Relaxed structures: Pb2CdS3

Films of Pb2CdS3 with (100) faces were cut to different thicknesses. Each has the bulk's composition, and bare surfaces. Indices refer to the conventional cell of the ordered crystal (Imm2). The in-plane lattice was held at the bulk's, and all atoms relaxed.

Pb2CdS3 (Imm2), relaxed in PBEsol:
{"group": "Imm2", "cell": {"a": 4.135, "b": 16.942, "c": 4.16}, "sites": [["Cd", "2a", 0, 0, 0.0616], ["Pb", "4d", 0, 0.3373, 0.9905], ["S", "2b", 0, 0.5, 0.9608], ["S", "4d", 0, 0.1516, 0.965]]}

The (100) surface of Pb2CdS3 (Imm2), 4.2 Å film, relaxed in r2SCAN:
12
Lattice="4.2649 0 0 0 17.1571 0 0 0 15.1123" pbc="T T F"
S 2.18 0 5.933
Pb 2.18 2.878 6.273
Pb 2.18 14.279 6.273
S 2.18 6.016 7.161
S 2.18 11.141 7.161
Cd 0.047 0 7.312
Cd 2.18 8.579 7.8
S 0.047 2.562 7.952
S 0.047 14.595 7.952
Pb 0.047 5.701 8.839
Pb 0.047 11.456 8.839
S 0.047 8.579 9.179

The (100) surface of Pb2CdS3 (Imm2), 4.2 Å film, relaxed in PBEsol:
12
Lattice="4.1602 0 0 0 16.9419 0 0 0 15.1123" pbc="T T F"
S 2.126 0 5.924
Pb 2.126 2.878 6.285
Pb 2.126 14.064 6.285
S 2.126 5.924 7.123
S 2.126 11.018 7.123
Cd 0.046 0 7.319
Cd 2.126 8.471 7.793
S 0.046 2.547 7.989
S 0.046 14.395 7.989
Pb 0.046 5.593 8.827
Pb 0.046 11.349 8.827
S 0.046 8.471 9.188

The (100) surface of Pb2CdS3 (Imm2), 6.3 Å film, relaxed in r2SCAN:
18
Lattice="4.2649 0 0 0 17.1571 0 0 0 17.2247" pbc="T T F"
S 2.18 6.023 6.592
S 2.18 11.134 6.592
Pb 2.18 2.853 6.658
Pb 2.18 14.304 6.658
S 2.18 0 6.847
Cd 2.18 8.579 6.875
Cd 0.047 0 8.612
S 0.047 2.757 8.612
Pb 0.047 5.851 8.612
S 0.047 8.579 8.612
Pb 0.047 11.306 8.612
S 0.047 14.4 8.612
Cd 2.18 8.579 10.35
S 2.18 0 10.378
Pb 2.18 2.853 10.567
S 2.18 6.023 10.633
S 2.18 11.134 10.633
Pb 2.18 14.304 10.567

The (100) surface of Pb2CdS3 (Imm2), 6.3 Å film, relaxed in PBEsol:
18
Lattice="4.1602 0 0 0 16.9419 0 0 0 17.2247" pbc="T T F"
Pb 2.126 2.76 6.605
S 2.126 5.971 6.616
S 2.126 10.971 6.616
Pb 2.126 14.182 6.605
S 2.126 0 6.857
Cd 2.126 8.471 6.895
Cd 0.046 0 8.612
S 0.046 2.738 8.612
Pb 0.046 5.756 8.612
S 0.046 8.471 8.612
Pb 0.046 11.186 8.612
S 0.046 14.204 8.612
Cd 2.126 8.471 10.329
S 2.126 0 10.368
Pb 2.126 2.76 10.619
S 2.126 5.971 10.609
S 2.126 10.971 10.609
Pb 2.126 14.182 10.619

The (100) surface of Pb2CdS3 (Imm2), 8.4 Å film, relaxed in r2SCAN:
24
Lattice="4.2649 0 0 0 17.1571 0 0 0 19.337" pbc="T T F"
Pb 2.15 2.747 6.171
Pb 2.15 14.41 6.171
S 2.002 0 6.319
S 2.249 6.156 7.037
S 2.249 11.001 7.037
Cd 2.239 8.579 7.66
Cd 4.151 0 7.934
S 0.028 2.725 7.879
S 0.028 14.432 7.879
Pb 0.113 5.739 8.746
Pb 0.113 11.418 8.746
S 0.157 8.579 9.329
S 2.289 0 10.008
Pb 2.245 2.839 10.591
Pb 2.245 14.318 10.591
Cd 2.018 8.579 11.403
S 2.161 5.854 11.458
S 2.161 11.304 11.458
Cd 0.106 0 11.677
S 0.116 2.422 12.3
S 0.116 14.735 12.3
S 4.135 8.579 13.018
Pb 0.018 5.831 13.166
Pb 0.018 11.326 13.166

The (100) surface of Pb2CdS3 (Imm2), 8.4 Å film, relaxed in PBEsol:
24
Lattice="4.1602 0 0 0 16.9419 0 0 0 19.337" pbc="T T F"
Pb 2.116 2.756 6.225
Pb 2.116 14.186 6.225
S 1.955 0 6.35
S 2.182 6.063 7.044
S 2.182 10.879 7.044
Cd 2.167 8.471 7.674
Cd 4.061 0 7.962
S 0.044 2.712 7.957
S 0.044 14.23 7.957
Pb 0.098 5.653 8.791
Pb 0.098 11.288 8.791
S 0.13 8.471 9.357
S 2.21 0 9.98
Pb 2.178 2.818 10.546
Pb 2.178 14.124 10.546
S 2.125 5.759 11.38
Cd 1.981 8.471 11.375
S 2.125 11.183 11.38
Cd 0.087 0 11.663
S 0.102 2.408 12.293
S 0.102 14.533 12.293
S 4.035 8.471 12.987
Pb 0.036 5.715 13.112
Pb 0.036 11.227 13.112

The (100) surface of Pb2CdS3 (Imm2), 10.6 Å film, relaxed in r2SCAN:
30
Lattice="4.2649 0 0 0 17.1571 0 0 0 21.4493" pbc="T T F"
Pb 2.149 2.761 6.65
S 2.203 6.149 6.588
S 2.203 11.008 6.588
Pb 2.149 14.396 6.65
S 1.963 0 7.022
Cd 2.195 8.579 7.013
S 0.041 2.772 8.426
S 0.041 14.385 8.426
Pb 0.056 5.853 8.467
Pb 0.056 11.304 8.467
Cd 4.188 0 8.607
S 0.08 8.579 8.944
S 2.85 0 10.725
Pb 2.092 3.009 10.725
S 2.221 5.709 10.725
Cd 2.213 8.579 10.725
S 2.221 11.448 10.725
Pb 2.092 14.148 10.725
S 0.08 8.579 12.505
Cd 4.188 0 12.843
S 0.041 2.772 13.023
Pb 0.056 5.853 12.982
Pb 0.056 11.304 12.982
S 0.041 14.385 13.023
S 1.963 0 14.428
Cd 2.195 8.579 14.437
Pb 2.149 2.761 14.8
Pb 2.149 14.396 14.8
S 2.203 6.149 14.861
S 2.203 11.008 14.861

The (100) surface of Pb2CdS3 (Imm2), 10.6 Å film, relaxed in PBEsol:
30
Lattice="4.1602 0 0 0 16.9419 0 0 0 21.4493" pbc="T T F"
S 2.146 6.029 6.632
S 2.146 10.913 6.632
Pb 2.096 2.813 6.671
Pb 2.096 14.128 6.671
S 1.907 0 7.019
Cd 2.146 8.471 7.093
S 0.031 2.75 8.48
Pb 0.059 5.745 8.546
Pb 0.059 11.197 8.546
S 0.031 14.192 8.48
Cd 4.055 0 8.559
S 0.079 8.471 8.951
S 2.802 0 10.725
Pb 2.082 2.891 10.725
S 2.158 5.648 10.725
Cd 2.163 8.471 10.725
S 2.158 11.293 10.725
Pb 2.082 14.051 10.725
S 0.079 8.471 12.498
Cd 4.055 0 12.89
Pb 0.059 5.745 12.904
Pb 0.059 11.197 12.904
S 0.031 2.75 12.97
S 0.031 14.192 12.97
S 1.907 0 14.43
Cd 2.146 8.471 14.356
Pb 2.096 2.813 14.778
S 2.146 6.029 14.818
S 2.146 10.913 14.818
Pb 2.096 14.128 14.778
